Relaxed structures: C

In a sheet of pure C, one C atom in 32 was replaced by N, F or As. All runs used one cell of 32 atoms, in which the atoms and the in-plane lattice relaxed.

As substituting for C in a sheet of C, 1 in 32, spin-polarized, relaxed in PBEsol (GPAW):
32
Lattice="9.8841 0 0 -4.942 8.5598 0 0 0 13.0008" pbc="T T F"
C 4.936 4.278 6.233
C 4.936 1.421 6.314
C 3.714 2.142 6.327
C 6.158 2.142 6.327
C 3.705 3.567 6.273
C 6.168 3.567 6.273
C 2.475 4.288 6.327
C 7.397 4.288 6.327
C -2.473 5.707 6.314
C 2.462 5.707 6.314
C 4.936 5.7 6.273
C 3.697 6.404 6.327
C 6.176 6.404 6.327
C 4.936 0.001 6.399
C -0.006 5.7 6.44
C -1.244 6.417 6.399
C 1.232 6.417 6.399
C -1.245 7.847 6.44
C 1.234 7.847 6.44
C 2.503 1.44 6.57
C 7.369 1.44 6.57
C -1.273 3.59 6.57
C 1.262 3.59 6.57
C -0.006 4.289 6.573
C -3.706 7.804 6.57
C 3.695 7.804 6.57
C -2.467 8.553 6.573
C 2.456 8.553 6.573
C 1.368 2.218 6.822
C 8.504 2.218 6.822
C 4.936 8.398 6.822
As -0.006 1.425 7.855
